In4BiSb3S12 (Pm)

In4BiSb3S12 was modelled from InSbS3 (Pnma) by replacing 25% of the Sb by Bi in an ordered pattern.

The geometry is from r2SCAN (our DFT code, 500 eV cutoff) under symmetry constraints. Single-point runs followed with the hybrid HSE06 (VASP). Values from PBEsol (our DFT code) follow a separate relaxation.

Computing times, on virtual CPUs of a shared AMD EPYC server
Method | k-points | One run
r2SCAN (our DFT code) | 3×6×2 | 1.8 min on 2 CPUs
PBEsol (our DFT code) | 3×6×2 | 83 s on 1 CPU
r2SCAN+D3(BJ)-ATM (our DFT code) | 3×6×2 | 92 s on 1 CPU
HSE06 (VASP) | 1×3×1 | not given
One run is the wall time to compute the 20-atom cell from scratch, at fixed geometry with those k-points, plus any analysis of its bands, orbitals and charges, which differs between methods.

Spin-orbit coupling is left out of the properties listed below, though the crystal holds Bi and Sb. The formation energy's elemental references include the S8 molecule.

The crystal is monoclinic (Pm). Its primitive cell in extended XYZ format, in Å:
20
Lattice="9.403 0 -0.03 0 3.8666 0 -0.0407 0 13.5045" pbc="T T T"
S 4.651 0.967 5.155
S 4.643 2.9 8.259
S 9.351 2.9 11.89
S 0.053 0.967 1.519
S 6.203 0.967 13.248
S 3.209 2.9 0.248
S 7.851 2.9 6.491
S 1.454 0.967 6.942
S 7.576 0.967 9.457
S 1.732 2.9 3.986
S 6.598 2.9 2.788
S 2.94 0.967 10.793
In 6.061 0.967 7.308
In 3.234 2.9 6.138
In 8.005 2.9 0.565
In 1.357 0.967 12.859
Bi 4.959 0.967 2.049
Sb 4.446 2.9 11.611
Sb 9.079 2.9 8.68
Sb 0.221 0.967 4.76

At 0 K, r2SCAN finds no imaginary vibration at the zone centre, though PBEsol finds a vibration that is very soft or unstable.

Property | r2SCAN | HSE06 | PBEsol
Band gap (eV) | 1.70 | 2.13 | 1.26
Formation energy (eV/atom) | −0.578 | n/a | −0.472
Volume per atom (Å³) | 24.55 | n/a | 23.30
Mean static permittivity | 25.9 | n/a | n/a
Bulk modulus (GPa) | n/a | n/a | 36
Harmonic-mean electron mass (m_e) | 0.473 | n/a | 0.391

In r2SCAN the gap is indirect; the valence edge is mainly S p.